Relaxed structures: CdPb3Se2Te2

In CdPb3Se2Te2, every Pb atom was replaced by Zn, Ge or Sn. Each began in the structure of CdPb3Se2Te2, and the atoms and the lattice relaxed within its symmetry.

CdPb3Se2Te2 (R3m), relaxed in r2SCAN (VASP):
{"group": "R3m", "cell": {"a": 4.413, "c": 43.175}, "sites": [["Cd", "3a", 0, 0, 0.9978], ["Pb", "3a", 0, 0, 0.2557], ["Pb", "3a", 0, 0, 0.4972], ["Pb", "3a", 0, 0, 0.7497], ["Se", "3a", 0, 0, 0.1233], ["Se", "3a", 0, 0, 0.6301], ["Te", "3a", 0, 0, 0.3697], ["Te", "3a", 0, 0, 0.8765]]}

CdPb3Se2Te2 (R3m), relaxed in SCAN (VASP):
{"group": "R3m", "cell": {"a": 4.396, "c": 42.932}, "sites": [["Cd", "3a", 0, 0, 0.998], ["Pb", "3a", 0, 0, 0.2557], ["Pb", "3a", 0, 0, 0.4972], ["Pb", "3a", 0, 0, 0.7498], ["Se", "3a", 0, 0, 0.1232], ["Se", "3a", 0, 0, 0.63], ["Te", "3a", 0, 0, 0.3697], ["Te", "3a", 0, 0, 0.8764]]}

CdZn3Se2Te2 (R3m), unstable to distortion according to a learned potential, relaxed in r2SCAN (VASP):
{"group": "R3m", "cell": {"a": 3.941, "c": 39.677}, "sites": [["Cd", "3a", 0, 0, 0.0033], ["Se", "3a", 0, 0, 0.3796], ["Se", "3a", 0, 0, 0.8739], ["Te", "3a", 0, 0, 0.1263], ["Te", "3a", 0, 0, 0.6206], ["Zn", "3a", 0, 0, 0.2443], ["Zn", "3a", 0, 0, 0.5029], ["Zn", "3a", 0, 0, 0.7491]]}

CdZn3Se2Te2 (R3m), unstable to distortion according to a learned potential, relaxed in PBEsol (VASP):
{"group": "R3m", "cell": {"a": 3.888, "c": 39.471}, "sites": [["Cd", "3a", 0, 0, 0.9967], ["Se", "3a", 0, 0, 0.1261], ["Se", "3a", 0, 0, 0.6202], ["Te", "3a", 0, 0, 0.3795], ["Te", "3a", 0, 0, 0.8736], ["Zn", "3a", 0, 0, 0.251], ["Zn", "3a", 0, 0, 0.4969], ["Zn", "3a", 0, 0, 0.756]]}

CdGe3Se2Te2 (R3m), unstable to distortion according to a learned potential, relaxed in PBEsol (VASP):
{"group": "R3m", "cell": {"a": 4.092, "c": 39.651}, "sites": [["Cd", "3a", 0, 0, 0.9954], ["Ge", "3a", 0, 0, 0.2507], ["Ge", "3a", 0, 0, 0.4959], ["Ge", "3a", 0, 0, 0.7528], ["Se", "3a", 0, 0, 0.1265], ["Se", "3a", 0, 0, 0.6256], ["Te", "3a", 0, 0, 0.3774], ["Te", "3a", 0, 0, 0.8756]]}

CdSn3Se2Te2 (R3m), relaxed in PBEsol (VASP):
{"group": "R3m", "cell": {"a": 4.298, "c": 41.442}, "sites": [["Cd", "3a", 0, 0, 0.9971], ["Se", "3a", 0, 0, 0.1239], ["Se", "3a", 0, 0, 0.6288], ["Sn", "3a", 0, 0, 0.2547], ["Sn", "3a", 0, 0, 0.4968], ["Sn", "3a", 0, 0, 0.7507], ["Te", "3a", 0, 0, 0.3718], ["Te", "3a", 0, 0, 0.8762]]}

CdSn3Se2Te2 (R3m), relaxed in SCAN (VASP):
{"group": "R3m", "cell": {"a": 4.318, "c": 42.884}, "sites": [["Cd", "3a", 0, 0, 0.0063], ["Se", "3a", 0, 0, 0.3677], ["Se", "3a", 0, 0, 0.8732], ["Sn", "3a", 0, 0, 0.2514], ["Sn", "3a", 0, 0, 0.5051], ["Sn", "3a", 0, 0, 0.7481], ["Te", "3a", 0, 0, 0.1222], ["Te", "3a", 0, 0, 0.6258]]}

CdSn3Se2Te2 (R3m), held on the lattice of CdPb3Se2Te2, relaxed in r2SCAN (VASP):
{"group": "R3m", "cell": {"a": 4.413, "c": 43.175}, "sites": [["Cd", "3a", 0, 0, 0.9917], ["Se", "3a", 0, 0, 0.1278], ["Se", "3a", 0, 0, 0.633], ["Sn", "3a", 0, 0, 0.2513], ["Sn", "3a", 0, 0, 0.4942], ["Sn", "3a", 0, 0, 0.7481], ["Te", "3a", 0, 0, 0.3753], ["Te", "3a", 0, 0, 0.8786]]}

CdSn3Se2Te2 (R3m), held on the lattice of CdPb3Se2Te2, relaxed in PBEsol (VASP):
{"group": "R3m", "cell": {"a": 4.361, "c": 42.515}, "sites": [["Cd", "3a", 0, 0, 0.9957], ["Se", "3a", 0, 0, 0.125], ["Se", "3a", 0, 0, 0.63], ["Sn", "3a", 0, 0, 0.2537], ["Sn", "3a", 0, 0, 0.4961], ["Sn", "3a", 0, 0, 0.7498], ["Te", "3a", 0, 0, 0.3727], ["Te", "3a", 0, 0, 0.8769]]}
